Relaxed structures: ZrRu

One point defect at a time was put into ZrRu: Zr-on-Ru antisite; H interstitial. The perfect cell has 32 atoms. Its lattice was held, and the atoms relaxed.

A neutral Zr-on-Ru antisite in ZrRu (Pm-3m), 32-atom cell, relaxed in PBEsol:
{"group": "Fm-3m", "cell": {"a": 12.927}, "sites": [["Ru", "4b", 0, 0, 0.5], ["Ru", "8c", 0.25, 0.25, 0.25], ["Ru", "24d", 0, 0.25, 0.25], ["Ru", "24e", 0, 0, 0.2517], ["Zr", "4a", 0, 0, 0], ["Zr", "32f", 0.1239, 0.1239, 0.3761], ["Zr", "32f", 0.1273, 0.1273, 0.1273]]}

A neutral H interstitial in ZrRu (Pm-3m), 32-atom cell, relaxed in PBEsol:
{"group": "I4/mmm", "cell": {"a": 9.141, "c": 12.927}, "sites": [["H", "2b", 0, 0, 0.5], ["Ru", "4e", 0, 0, 0.124], ["Ru", "4e", 0, 0, 0.3657], ["Ru", "8g", 0, 0.5, 0.1249], ["Ru", "16m", 0.2495, 0.2495, 0.3748], ["Zr", "8i", 0, 0.2497, 0], ["Zr", "8j", 0, 0.2523, 0.5], ["Zr", "16n", 0, 0.2509, 0.2488]]}
